Computed properties of Co5PtAl8 (P2/m)

This crystal was built from Rh3Al4 (R-3m) by replacing Rh by Pt, then replacing 83.3% of the Pt by Co in an ordered pattern.

Structure relaxed by r2SCAN in the program VASP. Also run on that structure: GAM (VASP). Relaxed separately: PBEsol (VASP) and the machine-learned potential PET-OMat-S.

Computing times, on virtual CPUs of a shared Intel Xeon server
Method | k-points | One run
r2SCAN (VASP) | 10×7×6 | 3.2 min on 16 CPUs
PBEsol (VASP) | 10×7×6 | 5.2 min on 4 CPUs
GAM (VASP) | 10×7×6 | 7.8 min on 2 CPUs
PET-OMat-S | n/a | under 1 s on 1 CPU
One run is the wall time to compute the 14-atom cell from scratch, at fixed geometry with those k-points, plus any analysis of its bands, orbitals and charges, which differs between methods.

The properties listed below are for a state with no moment on Co. GAM is a nonseparable gradient functional of the Minnesota family, made for molecules, including those with transition metals. The density of states is a broadened average over interpolated bands, and can be 20% or more from the value at the Fermi level itself. The k-mesh alone changes the proportions of a cell here by 4.0%, so axial ratios and single lattice constants are uncertain by about that much.

Property | r2SCAN | PBEsol | PET-OMat-S | GAM
Formation energy (eV/atom) | −0.521 | −0.575 | −0.556 | n/a
Volume per atom (Å³) | 13.05 | 13.04 | 13.41 | n/a
Bulk modulus (GPa) | n/a | n/a | 145 | n/a
Density of states within 0.4 eV of E_F (states/eV per atom) | 0.56 | 0.58 | n/a | 0.62

It has no band gap in r2SCAN, and the states at the Fermi level are mainly Co d. The force field EAM has no result, as it relaxes the crystal to another structure.

At 0 K, PET-OMat-S finds no imaginary vibration in a supercell of 56 atoms. Its r2SCAN energy of mixing from Pt3Al4 and Co3Al4 in the R-3m structure is +11 meV/atom.

The crystal is monoclinic (P2/m). Its primitive cell in extended XYZ format, in Å:
14
Lattice="-4.0401 0 0 0 -2.3359 6.4553 0 7.0074 0" pbc="T T T"
Al 0 0.018 2.567
Al -2.02 3.482 2.495
Al 0 4.654 3.889
Al -2.02 1.19 3.961
Al -2.02 5.775 1.007
Al 0 2.394 0.952
Al -2.02 -1.104 5.448
Al 0 2.277 5.504
Pt 0 0 0
Co -2.02 3.504 0
Co 0 0.002 4.944
Co -2.02 3.502 4.942
Co 0 4.67 1.512
Co -2.02 1.17 1.513